Relaxed structures: Mg3Zn3S2Te3Se

A uniaxial stress strained Mg3Zn3S2Te3Se along [010]. Positive strain is tensile. Indices refer to the conventional cell of the ordered crystal (Cm). The atoms and the rest of the lattice relaxed, so that the only stress is the imposed one.

Mg3Zn3S2Te3Se (Cm), relaxed in GAM (VASP):
{"group": "Cm", "cell": {"a": 18.682, "b": 4.293, "c": 8.629, "beta": 103.45}, "sites": [["Mg", "2a", 0.0028, 0.5, 0.7483], ["Mg", "2a", 0.1862, 0, 0.5766], ["Mg", "2a", 0.4799, 0, 0.2427], ["S", "2a", 0.2579, 0, 0.3641], ["S", "2a", 0.4065, 0.5, 0.2059], ["Se", "2a", 0.2527, 0, 0.8902], ["Te", "2a", 0.0869, 0.5, 0.0569], ["Te", "2a", 0.0888, 0.5, 0.5303], ["Te", "2a", 0.4056, 0.5, 0.7019], ["Zn", "2a", 0.1759, 0, 0.1026], ["Zn", "2a", 0.328, 0.5, 0.3929], ["Zn", "2a", 0.3289, 0.5, 0.9375]]}

Mg3Zn3S2Te3Se (Cm), -2% uniaxial strain along [010], relaxed in r2SCAN (our DFT code):
{"group": "Cm", "cell": {"a": 18.462, "b": 4.123, "c": 8.479, "beta": 103.32}, "sites": [["Mg", "2a", 0.0015, 0.5, 0.7481], ["Mg", "2a", 0.1893, 0, 0.5824], ["Mg", "2a", 0.4823, 0, 0.2433], ["S", "2a", 0.2579, 0, 0.3604], ["S", "2a", 0.4054, 0.5, 0.2047], ["Se", "2a", 0.253, 0, 0.8944], ["Te", "2a", 0.0879, 0.5, 0.0556], ["Te", "2a", 0.0891, 0.5, 0.5321], ["Te", "2a", 0.4011, 0.5, 0.6996], ["Zn", "2a", 0.177, 0, 0.101], ["Zn", "2a", 0.3267, 0.5, 0.3891], ["Zn", "2a", 0.3289, 0.5, 0.9394]]}

Mg3Zn3S2Te3Se (Cm), -2% uniaxial strain along [010], relaxed in PBEsol (our DFT code):
{"group": "Cm", "cell": {"a": 18.376, "b": 4.095, "c": 8.441, "beta": 103.33}, "sites": [["Mg", "2a", 0.0015, 0.5, 0.7479], ["Mg", "2a", 0.1905, 0, 0.5827], ["Mg", "2a", 0.4821, 0, 0.2432], ["S", "2a", 0.2584, 0, 0.3591], ["S", "2a", 0.4049, 0.5, 0.2045], ["Se", "2a", 0.2529, 0, 0.8957], ["Te", "2a", 0.0881, 0.5, 0.0562], ["Te", "2a", 0.0895, 0.5, 0.5315], ["Te", "2a", 0.3998, 0.5, 0.6991], ["Zn", "2a", 0.177, 0, 0.1015], ["Zn", "2a", 0.3266, 0.5, 0.3886], ["Zn", "2a", 0.3288, 0.5, 0.94]]}

Mg3Zn3S2Te3Se (Cm), -2% uniaxial strain along [010], relaxed in GAM (VASP):
{"group": "Cm", "cell": {"a": 18.875, "b": 4.207, "c": 8.628, "beta": 103.31}, "sites": [["Mg", "2a", 0.0194, 0.5, 0.7566], ["Mg", "2a", 0.3134, 0.5, 0.4232], ["Mg", "2a", 0.4966, 0, 0.2513], ["S", "2a", 0.0938, 0, 0.7942], ["S", "2a", 0.2426, 0.5, 0.6363], ["Se", "2a", 0.2477, 0.5, 0.1101], ["Te", "2a", 0.0948, 0, 0.2983], ["Te", "2a", 0.4118, 0, 0.4698], ["Te", "2a", 0.4135, 0, 0.9432], ["Zn", "2a", 0.1706, 0, 0.0624], ["Zn", "2a", 0.1719, 0, 0.607], ["Zn", "2a", 0.3239, 0.5, 0.8977]]}

Mg3Zn3S2Te3Se (Cm), -1% uniaxial strain along [010], relaxed in r2SCAN (our DFT code):
{"group": "Cm", "cell": {"a": 18.354, "b": 4.166, "c": 8.481, "beta": 103.4}, "sites": [["Mg", "2a", 0.0012, 0.5, 0.748], ["Mg", "2a", 0.1892, 0, 0.5822], ["Mg", "2a", 0.4818, 0, 0.243], ["S", "2a", 0.2583, 0, 0.3605], ["S", "2a", 0.4056, 0.5, 0.2048], ["Se", "2a", 0.2533, 0, 0.8946], ["Te", "2a", 0.0881, 0.5, 0.0557], ["Te", "2a", 0.0894, 0.5, 0.5321], ["Te", "2a", 0.4012, 0.5, 0.6997], ["Zn", "2a", 0.1768, 0, 0.1011], ["Zn", "2a", 0.3265, 0.5, 0.389], ["Zn", "2a", 0.3286, 0.5, 0.9393]]}

Mg3Zn3S2Te3Se (Cm), -1% uniaxial strain along [010], relaxed in PBEsol (our DFT code):
{"group": "Cm", "cell": {"a": 18.263, "b": 4.137, "c": 8.444, "beta": 103.42}, "sites": [["Mg", "2a", 0.0012, 0.5, 0.7476], ["Mg", "2a", 0.1906, 0, 0.5826], ["Mg", "2a", 0.4817, 0, 0.243], ["S", "2a", 0.2587, 0, 0.3591], ["S", "2a", 0.4051, 0.5, 0.2046], ["Se", "2a", 0.2532, 0, 0.896], ["Te", "2a", 0.0883, 0.5, 0.0563], ["Te", "2a", 0.0899, 0.5, 0.5317], ["Te", "2a", 0.3999, 0.5, 0.6992], ["Zn", "2a", 0.1767, 0, 0.1014], ["Zn", "2a", 0.3264, 0.5, 0.3883], ["Zn", "2a", 0.3284, 0.5, 0.94]]}

Mg3Zn3S2Te3Se (Cm), -1% uniaxial strain along [010], relaxed in GAM (VASP):
{"group": "Cm", "cell": {"a": 18.779, "b": 4.25, "c": 8.629, "beta": 103.38}, "sites": [["Mg", "2a", 0.0198, 0.5, 0.757], ["Mg", "2a", 0.3136, 0.5, 0.4233], ["Mg", "2a", 0.4969, 0, 0.2515], ["S", "2a", 0.0936, 0, 0.7941], ["S", "2a", 0.2424, 0.5, 0.6361], ["Se", "2a", 0.2475, 0.5, 0.1099], ["Te", "2a", 0.0946, 0, 0.2982], ["Te", "2a", 0.4115, 0, 0.4698], ["Te", "2a", 0.4133, 0, 0.9431], ["Zn", "2a", 0.1708, 0, 0.0625], ["Zn", "2a", 0.172, 0, 0.607], ["Zn", "2a", 0.324, 0.5, 0.8975]]}

Mg3Zn3S2Te3Se (Cm), +1% uniaxial strain along [010], relaxed in r2SCAN (our DFT code):
{"group": "Cm", "cell": {"a": 18.13, "b": 4.25, "c": 8.487, "beta": 103.58}, "sites": [["Mg", "2a", 0.0191, 0.5, 0.7575], ["Mg", "2a", 0.311, 0.5, 0.418], ["Mg", "2a", 0.4994, 0, 0.2523], ["S", "2a", 0.0939, 0, 0.795], ["S", "2a", 0.241, 0.5, 0.6392], ["Se", "2a", 0.2462, 0.5, 0.105], ["Te", "2a", 0.0985, 0, 0.3002], ["Te", "2a", 0.4099, 0, 0.4675], ["Te", "2a", 0.4114, 0, 0.9439], ["Zn", "2a", 0.172, 0, 0.0608], ["Zn", "2a", 0.1739, 0, 0.6113], ["Zn", "2a", 0.3236, 0.5, 0.899]]}

Mg3Zn3S2Te3Se (Cm), +1% uniaxial strain along [010], relaxed in PBEsol (our DFT code):
{"group": "Cm", "cell": {"a": 18.034, "b": 4.22, "c": 8.449, "beta": 103.61}, "sites": [["Mg", "2a", 0.0005, 0.5, 0.7472], ["Mg", "2a", 0.1904, 0, 0.5824], ["Mg", "2a", 0.4807, 0, 0.2425], ["S", "2a", 0.2595, 0, 0.3594], ["S", "2a", 0.4057, 0.5, 0.2049], ["Se", "2a", 0.2538, 0, 0.8964], ["Te", "2a", 0.0888, 0.5, 0.0566], ["Te", "2a", 0.0906, 0.5, 0.532], ["Te", "2a", 0.4001, 0.5, 0.6993], ["Zn", "2a", 0.1762, 0, 0.1013], ["Zn", "2a", 0.326, 0.5, 0.388], ["Zn", "2a", 0.3278, 0.5, 0.9399]]}

Mg3Zn3S2Te3Se (Cm), +1% uniaxial strain along [010], relaxed in GAM (VASP):
{"group": "Cm", "cell": {"a": 18.584, "b": 4.336, "c": 8.63, "beta": 103.52}, "sites": [["Mg", "2a", 0.0025, 0.5, 0.7482], ["Mg", "2a", 0.186, 0, 0.5764], ["Mg", "2a", 0.4795, 0, 0.2424], ["S", "2a", 0.2581, 0, 0.3643], ["S", "2a", 0.4067, 0.5, 0.206], ["Se", "2a", 0.2529, 0, 0.8903], ["Te", "2a", 0.0871, 0.5, 0.057], ["Te", "2a", 0.089, 0.5, 0.5304], ["Te", "2a", 0.4057, 0.5, 0.702], ["Zn", "2a", 0.1758, 0, 0.1027], ["Zn", "2a", 0.3279, 0.5, 0.3929], ["Zn", "2a", 0.3287, 0.5, 0.9375]]}

Mg3Zn3S2Te3Se (Cm), +2% uniaxial strain along [010], relaxed in r2SCAN (our DFT code):
{"group": "Cm", "cell": {"a": 18.014, "b": 4.292, "c": 8.491, "beta": 103.68}, "sites": [["Mg", "2a", 0.0196, 0.5, 0.7578], ["Mg", "2a", 0.3111, 0.5, 0.4182], ["Mg", "2a", 0.4997, 0, 0.2525], ["S", "2a", 0.0937, 0, 0.795], ["S", "2a", 0.2406, 0.5, 0.6391], ["Se", "2a", 0.2459, 0.5, 0.1049], ["Te", "2a", 0.0984, 0, 0.3001], ["Te", "2a", 0.4096, 0, 0.4674], ["Te", "2a", 0.4112, 0, 0.9438], ["Zn", "2a", 0.1723, 0, 0.0609], ["Zn", "2a", 0.174, 0, 0.6114], ["Zn", "2a", 0.3238, 0.5, 0.899]]}

Mg3Zn3S2Te3Se (Cm), +2% uniaxial strain along [010], relaxed in PBEsol (our DFT code):
{"group": "Cm", "cell": {"a": 17.914, "b": 4.262, "c": 8.452, "beta": 103.71}, "sites": [["Mg", "2a", 0.0002, 0.5, 0.7471], ["Mg", "2a", 0.1904, 0, 0.5822], ["Mg", "2a", 0.4801, 0, 0.2422], ["S", "2a", 0.2599, 0, 0.3596], ["S", "2a", 0.4059, 0.5, 0.205], ["Se", "2a", 0.2541, 0, 0.8966], ["Te", "2a", 0.089, 0.5, 0.0568], ["Te", "2a", 0.0909, 0.5, 0.5321], ["Te", "2a", 0.4002, 0.5, 0.6994], ["Zn", "2a", 0.176, 0, 0.1013], ["Zn", "2a", 0.3258, 0.5, 0.3879], ["Zn", "2a", 0.3275, 0.5, 0.9399]]}

Mg3Zn3S2Te3Se (Cm), +2% uniaxial strain along [010], relaxed in GAM (VASP):
{"group": "Cm", "cell": {"a": 18.485, "b": 4.379, "c": 8.631, "beta": 103.6}, "sites": [["Mg", "2a", 0.0022, 0.5, 0.7481], ["Mg", "2a", 0.1859, 0, 0.5762], ["Mg", "2a", 0.4792, 0, 0.2422], ["S", "2a", 0.2583, 0, 0.3644], ["S", "2a", 0.4068, 0.5, 0.206], ["Se", "2a", 0.2531, 0, 0.8904], ["Te", "2a", 0.0872, 0.5, 0.0571], ["Te", "2a", 0.0892, 0.5, 0.5305], ["Te", "2a", 0.4059, 0.5, 0.7021], ["Zn", "2a", 0.1757, 0, 0.1027], ["Zn", "2a", 0.3279, 0.5, 0.3928], ["Zn", "2a", 0.3285, 0.5, 0.9374]]}

Mg3Zn3S2Te3Se (Cm), +2% uniaxial strain along [010], other dimensions held, relaxed in r2SCAN (our DFT code):
{"group": "Cm", "cell": {"a": 18.244, "b": 4.292, "c": 8.484, "beta": 103.5}, "sites": [["Mg", "2a", 0.0194, 0.5, 0.7581], ["Mg", "2a", 0.3121, 0.5, 0.4188], ["Mg", "2a", 0.4997, 0, 0.2518], ["S", "2a", 0.094, 0, 0.7952], ["S", "2a", 0.2408, 0.5, 0.6387], ["Se", "2a", 0.2458, 0.5, 0.1053], ["Te", "2a", 0.098, 0, 0.2998], ["Te", "2a", 0.4101, 0, 0.4674], ["Te", "2a", 0.4107, 0, 0.9436], ["Zn", "2a", 0.1722, 0, 0.0613], ["Zn", "2a", 0.1738, 0, 0.611], ["Zn", "2a", 0.3234, 0.5, 0.899]]}

Mg3Zn3S2Te3Se (Cm), +2% uniaxial strain along [010], other dimensions held, relaxed in PBEsol (our DFT code):
{"group": "Cm", "cell": {"a": 18.15, "b": 4.262, "c": 8.446, "beta": 103.51}, "sites": [["Mg", "2a", 0.0003, 0.5, 0.7481], ["Mg", "2a", 0.1891, 0, 0.5815], ["Mg", "2a", 0.4803, 0, 0.2416], ["S", "2a", 0.2597, 0, 0.3601], ["S", "2a", 0.4056, 0.5, 0.2046], ["Se", "2a", 0.2542, 0, 0.896], ["Te", "2a", 0.0897, 0.5, 0.0573], ["Te", "2a", 0.0902, 0.5, 0.5319], ["Te", "2a", 0.4008, 0.5, 0.6998], ["Zn", "2a", 0.1765, 0, 0.1014], ["Zn", "2a", 0.326, 0.5, 0.3884], ["Zn", "2a", 0.3276, 0.5, 0.9393]]}

Mg3Zn3S2Te3Se (Cm), +2% uniaxial strain along [010], other dimensions held, relaxed in GAM (VASP):
{"group": "Cm", "cell": {"a": 18.682, "b": 4.379, "c": 8.63, "beta": 103.45}, "sites": [["Mg", "2a", 0.0022, 0.5, 0.7482], ["Mg", "2a", 0.1854, 0, 0.5759], ["Mg", "2a", 0.4795, 0, 0.2422], ["S", "2a", 0.258, 0, 0.3645], ["S", "2a", 0.4068, 0.5, 0.206], ["Se", "2a", 0.2532, 0, 0.8902], ["Te", "2a", 0.0874, 0.5, 0.0569], ["Te", "2a", 0.089, 0.5, 0.5306], ["Te", "2a", 0.4061, 0.5, 0.7023], ["Zn", "2a", 0.1758, 0, 0.1027], ["Zn", "2a", 0.3281, 0.5, 0.3931], ["Zn", "2a", 0.3286, 0.5, 0.9374]]}
